Relaxed structures: PbSi2CGe2

In PbSi2CGe2, every Pb atom was replaced by Zr or Ta. Each began in the structure of PbSi2CGe2, and the atoms and the lattice relaxed within its symmetry.

PbSi2CGe2 (P3m1), unstable to distortion according to a learned potential, relaxed in PBEsol (GPAW):
{"group": "P3m1", "cell": {"a": 3.218, "c": 12.24}, "sites": [["C", "1a", 0, 0, 0.2346], ["Ge", "1b", "1/3", "2/3", 0.4861], ["Ge", "1c", "2/3", "1/3", 0.9555], ["Pb", "1c", "2/3", "1/3", 0.7089], ["Si", "1a", 0, 0, 0.0806], ["Si", "1b", "1/3", "2/3", 0.2844]]}

ZrSi2CGe2 (P3m1), unstable to distortion according to a learned potential, relaxed in PBEsol (GPAW):
{"group": "P3m1", "cell": {"a": 3.133, "c": 11.5}, "sites": [["C", "1a", 0, 0, 0.2437], ["Ge", "1b", "1/3", "2/3", 0.5064], ["Ge", "1c", "2/3", "1/3", 0.9285], ["Si", "1a", 0, 0, 0.0786], ["Si", "1b", "1/3", "2/3", 0.2972], ["Zr", "1c", "2/3", "1/3", 0.6956]]}

TaSi2CGe2 (P3m1), unstable to distortion according to a learned potential, relaxed in PBEsol (GPAW):
{"group": "P3m1", "cell": {"a": 3.085, "c": 11.247}, "sites": [["C", "1a", 0, 0, 0.2453], ["Ge", "1b", "1/3", "2/3", 0.5141], ["Ge", "1c", "2/3", "1/3", 0.9216], ["Si", "1a", 0, 0, 0.0759], ["Si", "1b", "1/3", "2/3", 0.3003], ["Ta", "1c", "2/3", "1/3", 0.6929]]}

TaSi2CGe2 (P3m1), held on the lattice of PbSi2CGe2, relaxed in PBEsol (GPAW):
{"group": "P3m1", "cell": {"a": 3.218, "c": 12.24}, "sites": [["C", "1a", 0, 0, 0.2621], ["Ge", "1b", "1/3", "2/3", 0.5118], ["Ge", "1c", "2/3", "1/3", 0.8916], ["Si", "1a", 0, 0, 0.1005], ["Si", "1b", "1/3", "2/3", 0.3085], ["Ta", "1c", "2/3", "1/3", 0.6755]]}
